Relaxed structures: GaAlNAs

The amount of O in GaAlNAs was varied, by putting it in place of one N atom in cells of 32 and 16 atoms. In each cell the atoms and the lattice relaxed.

GaAlNAs (Pmc21), relaxed in PBE (VASP):
{"group": "Pmc2_1", "cell": {"a": 3.567, "b": 6.263, "c": 5.878}, "sites": [["Al", "2a", 0, 0.2777, 0.5435], ["As", "2a", 0, 0.3333, 0.1284], ["Ga", "2b", 0.5, 0.1318, 0.9608], ["N", "2b", 0.5, 0.1554, 0.6173]]}

O substituting for N in GaAlNAs (Pmc21), 12.5% O, relaxed in PBE (VASP):
32
Lattice="0 6.2468 5.8858 0 -6.2599 5.8999 7.1906 -0.0066 5.8929" pbc="T T T"
Ga 1.798 -0.833 2.708
N 1.798 0.983 3.599
As 0.006 -2.083 3.708
Ga 5.402 0.82 5.649
Ga 1.798 0.888 5.595
Al 3.654 -1.728 6.157
Al 0.014 4.513 6.158
O 1.798 -1.022 6.579
N 5.425 -0.975 6.588
N 1.798 5.276 6.575
As 3.599 2.052 6.651
Ga 5.407 -0.83 8.604
Ga 1.798 -0.87 8.731
Al 3.607 -4.536 9.081
Al 0.002 1.715 9.103
Al 3.593 1.715 9.103
Al 7.179 1.717 9.074
N 5.395 -5.287 9.53
N 1.798 0.959 9.539
N 5.391 0.966 9.522
As 3.631 -2.108 9.602
As 3.589 4.164 9.594
Ga 5.384 0.813 11.542
Ga 1.798 0.826 11.568
Al 7.132 -1.735 12.05
Al 3.581 -1.747 12.058
As 7.187 -4.17 12.537
N 5.361 -0.982 12.481
As 7.187 2.045 12.544
As 3.599 2.083 12.53
Ga 5.379 -0.837 14.497
As 7.155 -2.114 15.495

O substituting for N in GaAlNAs (Pmc21), 25% O, relaxed in PBE (VASP):
16
Lattice="-3.6083 0.0278 -5.924 3.6083 0.0278 -5.924 3.6083 -6.2486 0.0297" pbc="T T T"
Ga 1.804 -0.761 -9.142
Al 3.588 -4.487 -8.631
N 1.804 -5.253 -8.166
As 0.05 -2.052 -8.097
Ga 5.412 -5.324 -6.225
Ga 1.804 -5.377 -6.133
Al -0.022 -1.69 -5.635
Al 3.631 -1.69 -5.635
As -0.011 -4.145 -5.154
As 3.619 -4.145 -5.154
O 1.804 -1.019 -5.18
N -1.804 -0.932 -5.231
Ga 1.804 -0.877 -3.056
Al 3.628 -4.514 -2.707
N 1.804 -5.228 -2.305
As -0.05 -2.079 -2.173
